Relaxed structures: Zn3Pb5O8

In Zn3Pb5O8, one Pb atom in 10 (site 1 of 5) was replaced by Ga, In or Sb. All runs used one cell of 32 atoms, in which the atoms and the lattice relaxed.

Ga substituting for Pb (site 1 of 5) in Zn3Pb5O8 (P4mm), 1 in 10, spin-polarized, relaxed in PBE+D3(BJ):
{"group": "I4mm", "cell": {"a": 5.656, "c": 35.623}, "sites": [["Ga", "2a", 0, 0, 0.1021], ["O", "8c", 0.2386, 0.2386, 0.1199], ["O", "8c", 0.2496, 0.2496, 0.0091], ["O", "8c", 0.2499, 0.2499, 0.7416], ["O", "8c", 0.2499, 0.2499, 0.3839], ["Pb", "2a", 0, 0, 0.2077], ["Pb", "2a", 0, 0, 0.3499], ["Pb", "2a", 0, 0, 0.5859], ["Pb", "2a", 0, 0, 0.7074], ["Pb", "2a", 0, 0, 0.85], ["Pb", "4b", 0, 0.5, 0.2752], ["Pb", "4b", 0, 0.5, 0.4173], ["Zn", "2a", 0, 0, 0.0245], ["Zn", "2a", 0, 0, 0.5065], ["Zn", "4b", 0, 0.5, 0.0016], ["Zn", "4b", 0, 0.5, 0.1299]]}

Sb substituting for Pb (site 1 of 5) in Zn3Pb5O8 (P4mm), 1 in 10, relaxed in PBE+D3(BJ):
{"group": "I4mm", "cell": {"a": 5.683, "c": 36.204}, "sites": [["O", "8c", 0.2386, 0.2386, 0.1212], ["O", "8c", 0.2497, 0.2497, 0.7438], ["O", "8c", 0.2499, 0.2499, 0.3831], ["O", "8c", 0.25, 0.25, 0.5068], ["Pb", "2a", 0, 0, 0.2107], ["Pb", "2a", 0, 0, 0.3499], ["Pb", "2a", 0, 0, 0.5868], ["Pb", "2a", 0, 0, 0.7106], ["Pb", "2a", 0, 0, 0.85], ["Pb", "4b", 0, 0.5, 0.2767], ["Pb", "4b", 0, 0.5, 0.4157], ["Sb", "2a", 0, 0, 0.0965], ["Zn", "2a", 0, 0, 0.0148], ["Zn", "2a", 0, 0, 0.5063], ["Zn", "4b", 0, 0.5, 0.1365], ["Zn", "4b", 0, 0.5, 0.4987]]}
